Relaxed structures: ZnGa2SnO6

One point defect at a time was put into ZnGa2SnO6: Sn-on-Zn antisite; Sn-on-Ga antisite. The perfect cell has 40 atoms. Its lattice was held, and the atoms relaxed.

ZnGa2SnO6 (P-3m1), relaxed in r2SCAN (VASP):
{"group": "P-3m1", "cell": {"a": 3.154, "c": 13.743}, "sites": [["Ga", "2d", "1/3", "2/3", 0.7092], ["O", "2c", 0, 0, 0.2466], ["O", "2d", "1/3", "2/3", 0.579], ["O", "2d", "1/3", "2/3", 0.9269], ["Sn", "1a", 0, 0, 0], ["Zn", "1b", 0, 0, 0.5]]}

ZnGa2SnO6 (P-3m1), relaxed in PBEsol (VASP):
{"group": "P-3m1", "cell": {"a": 3.152, "c": 13.777}, "sites": [["Ga", "2d", "1/3", "2/3", 0.292], ["O", "2c", 0, 0, 0.2475], ["O", "2d", "1/3", "2/3", 0.0742], ["O", "2d", "1/3", "2/3", 0.422], ["Sn", "1a", 0, 0, 0], ["Zn", "1b", 0, 0, 0.5]]}

ZnGa2SnO6 (P-3m1), relaxed in optPBE-vdW (VASP):
{"group": "P-3m1", "cell": {"a": 3.2, "c": 13.922}, "sites": [["Ga", "2d", "1/3", "2/3", 0.709], ["O", "2c", 0, 0, 0.2467], ["O", "2d", "1/3", "2/3", 0.5788], ["O", "2d", "1/3", "2/3", 0.9262], ["Sn", "1a", 0, 0, 0], ["Zn", "1b", 0, 0, 0.5]]}

A neutral Sn-on-Zn antisite in ZnGa2SnO6 (P-3m1), 40-atom cell, relaxed in r2SCAN (VASP):
{"group": "P-3m1", "cell": {"a": 6.309, "c": 13.743}, "sites": [["Ga", "2d", "1/3", "2/3", 0.7062], ["Ga", "6i", 0.1663, 0.3327, 0.2828], ["O", "2c", 0, 0, 0.2468], ["O", "2d", "1/3", "2/3", 0.5728], ["O", "2d", "1/3", "2/3", 0.9256], ["O", "6i", 0.0029, 0.5014, 0.7484], ["O", "6i", 0.161, 0.3221, 0.4192], ["O", "6i", 0.1666, 0.3333, 0.0756], ["Sn", "1a", 0, 0, 0], ["Sn", "1b", 0, 0, 0.5], ["Sn", "3e", 0, 0.5, 0], ["Zn", "3f", 0, 0.5, 0.5]]}

A neutral Sn-on-Zn antisite in ZnGa2SnO6 (P-3m1), 40-atom cell, relaxed in PBEsol (VASP):
{"group": "P-3m1", "cell": {"a": 6.303, "c": 13.777}, "sites": [["Ga", "2d", "1/3", "2/3", 0.7054], ["Ga", "6i", 0.1664, 0.3328, 0.2836], ["O", "2c", 0, 0, 0.247], ["O", "2d", "1/3", "2/3", 0.5724], ["O", "2d", "1/3", "2/3", 0.9248], ["O", "6i", 0.0029, 0.5015, 0.7486], ["O", "6i", 0.162, 0.324, 0.4197], ["O", "6i", 0.1666, 0.3332, 0.0764], ["Sn", "1a", 0, 0, 0], ["Sn", "1b", 0, 0, 0.5], ["Sn", "3e", 0, 0.5, 0], ["Zn", "3f", 0, 0.5, 0.5]]}

A neutral Sn-on-Zn antisite in ZnGa2SnO6 (P-3m1), 40-atom cell, relaxed in optPBE-vdW (VASP):
{"group": "P-3m1", "cell": {"a": 6.399, "c": 13.922}, "sites": [["Ga", "2d", "1/3", "2/3", 0.7062], ["Ga", "6i", 0.1663, 0.3326, 0.2828], ["O", "2c", 0, 0, 0.2465], ["O", "2d", "1/3", "2/3", 0.5729], ["O", "2d", "1/3", "2/3", 0.9251], ["O", "6i", 0.0027, 0.5013, 0.7487], ["O", "6i", 0.1613, 0.3225, 0.4192], ["O", "6i", 0.1666, 0.3333, 0.076], ["Sn", "1a", 0, 0, 0], ["Sn", "1b", 0, 0, 0.5], ["Sn", "3e", 0, 0.5, 0], ["Zn", "3f", 0, 0.5, 0.5]]}

A neutral Sn-on-Ga antisite in ZnGa2SnO6 (P-3m1), 40-atom cell, relaxed in r2SCAN (VASP):
{"group": "P3m1", "cell": {"a": 6.309, "c": 13.743}, "sites": [["Ga", "1c", "2/3", "1/3", 0.2878], ["Ga", "3d", 0.1669, 0.3338, 0.2892], ["Ga", "3d", 0.3313, 0.1657, 0.7061], ["O", "1a", 0, 0, 0.2471], ["O", "1a", 0, 0, 0.7508], ["O", "1b", "1/3", "2/3", 0.58], ["O", "1b", "1/3", "2/3", 0.9228], ["O", "1c", "2/3", "1/3", 0.0753], ["O", "1c", "2/3", "1/3", 0.4186], ["O", "3d", 0.0004, 0.5002, 0.2469], ["O", "3d", 0.1674, 0.3348, 0.4201], ["O", "3d", 0.1687, 0.3375, 0.0757], ["O", "3d", 0.3302, 0.1651, 0.9287], ["O", "3d", 0.3343, 0.1671, 0.5764], ["O", "3d", 0.5123, 0.0247, 0.7583], ["Sn", "1a", 0, 0, 0.0048], ["Sn", "1b", "1/3", "2/3", 0.7217], ["Sn", "3d", 0.5003, 0.0005, 0.001], ["Zn", "1a", 0, 0, 0.497], ["Zn", "3d", 0.501, 0.002, 0.4956]]}

A neutral Sn-on-Ga antisite in ZnGa2SnO6 (P-3m1), 40-atom cell, relaxed in PBEsol (VASP):
{"group": "P3m1", "cell": {"a": 6.303, "c": 13.777}, "sites": [["Ga", "1b", "1/3", "2/3", 0.2888], ["Ga", "3d", 0.3329, 0.1665, 0.2901], ["Ga", "3d", 0.501, 0.002, 0.7054], ["O", "1a", 0, 0, 0.5788], ["O", "1a", 0, 0, 0.9215], ["O", "1b", "1/3", "2/3", 0.0759], ["O", "1b", "1/3", "2/3", 0.4194], ["O", "1c", "2/3", "1/3", 0.2473], ["O", "1c", "2/3", "1/3", 0.7509], ["O", "3d", 0.001, 0.5005, 0.5759], ["O", "3d", 0.1665, 0.333, 0.2471], ["O", "3d", 0.1793, 0.3586, 0.7586], ["O", "3d", 0.329, 0.1645, 0.0765], ["O", "3d", 0.3321, 0.166, 0.4209], ["O", "3d", 0.5017, 0.0033, 0.9275], ["Sn", "1a", 0, 0, 0.7205], ["Sn", "1c", "2/3", "1/3", 0.0047], ["Sn", "3d", 0.1669, 0.3338, 0.0007], ["Zn", "1c", "2/3", "1/3", 0.4972], ["Zn", "3d", 0.1678, 0.3356, 0.4956]]}

A neutral Sn-on-Ga antisite in ZnGa2SnO6 (P-3m1), 40-atom cell, relaxed in optPBE-vdW (VASP):
{"group": "P3m1", "cell": {"a": 6.399, "c": 13.922}, "sites": [["Ga", "1b", "1/3", "2/3", 0.2878], ["Ga", "3d", 0.3329, 0.1664, 0.2892], ["Ga", "3d", 0.501, 0.0019, 0.7061], ["O", "1a", 0, 0, 0.5807], ["O", "1a", 0, 0, 0.9219], ["O", "1b", "1/3", "2/3", 0.0756], ["O", "1b", "1/3", "2/3", 0.4186], ["O", "1c", "2/3", "1/3", 0.2468], ["O", "1c", "2/3", "1/3", 0.7514], ["O", "3d", 0.0009, 0.5005, 0.5766], ["O", "3d", 0.1665, 0.333, 0.2465], ["O", "3d", 0.1792, 0.3584, 0.7588], ["O", "3d", 0.3292, 0.1646, 0.076], ["O", "3d", 0.3318, 0.1659, 0.4202], ["O", "3d", 0.5015, 0.003, 0.9279], ["Sn", "1a", 0, 0, 0.7224], ["Sn", "1c", "2/3", "1/3", 0.0044], ["Sn", "3d", 0.167, 0.334, 0.0009], ["Zn", "1c", "2/3", "1/3", 0.497], ["Zn", "3d", 0.1678, 0.3356, 0.4956]]}
